Relaxed structures: InGaAs2

The Ga and In atoms of InGaAs2 were arranged in different patterns on the sites that they share. All patterns used one cell of 16 atoms with 8 of these sites, and the atoms and the lattice relaxed.

InGaAs2 (P4/mmm), relaxed in r2SCAN (VASP):
{"group": "P4/mmm", "cell": {"a": 3.912, "c": 5.53}, "sites": [["As", "1b", 0, 0, 0.5], ["As", "1c", 0.5, 0.5, 0], ["Ga", "1a", 0, 0, 0], ["In", "1d", 0.5, 0.5, 0.5]]}

InGaAs2 (Imma), unstable to distortion according to a learned potential, relaxed in r2SCAN (VASP):
{"group": "Imma", "cell": {"a": 7.788, "b": 11.045, "c": 7.829}, "sites": [["As", "4e", 0, 0.25, 0.5137], ["As", "4e", 0, 0.25, 0.9846], ["As", "8g", 0.25, 0.0078, 0.75], ["Ga", "4a", 0, 0, 0], ["Ga", "4d", 0.25, 0.25, 0.75], ["In", "4b", 0, 0, 0.5], ["In", "4c", 0.25, 0.25, 0.25]]}

InGaAs2 (Imma), unstable to distortion according to a learned potential, relaxed in PBEsol (VASP):
{"group": "Imma", "cell": {"a": 7.741, "b": 10.989, "c": 7.796}, "sites": [["As", "4e", 0, 0.25, 0.5163], ["As", "4e", 0, 0.25, 0.9848], ["As", "8g", 0.25, 0.0081, 0.75], ["Ga", "4a", 0, 0, 0], ["Ga", "4d", 0.25, 0.25, 0.75], ["In", "4b", 0, 0, 0.5], ["In", "4c", 0.25, 0.25, 0.25]]}

InGaAs2 (R-3m), relaxed in r2SCAN (VASP):
{"group": "R-3m", "cell": {"a": 3.882, "c": 19.249}, "sites": [["As", "6c", 0, 0, 0.2574], ["Ga", "3a", 0, 0, 0], ["In", "3b", 0, 0, 0.5]]}

InGaAs2 (R-3m), relaxed in PBEsol (VASP):
{"group": "R-3m", "cell": {"a": 3.857, "c": 19.213}, "sites": [["As", "6c", 0, 0, 0.2578], ["Ga", "3a", 0, 0, 0], ["In", "3b", 0, 0, 0.5]]}

InGaAs2 (Fd-3m), unstable to distortion according to a learned potential, relaxed in r2SCAN (VASP):
{"group": "Fd-3m", "origin": 2, "cell": {"a": 11.023}, "sites": [["As", "32e", 0.0074, 0.0074, 0.7426], ["Ga", "16d", 0, 0, 0.5], ["In", "16c", 0, 0, 0]]}

InGaAs2 (Fd-3m), unstable to distortion according to a learned potential, relaxed in PBEsol (VASP):
{"group": "Fd-3m", "origin": 2, "cell": {"a": 10.97}, "sites": [["As", "32e", 0.0079, 0.0079, 0.7421], ["Ga", "16d", 0, 0, 0.5], ["In", "16c", 0, 0, 0]]}
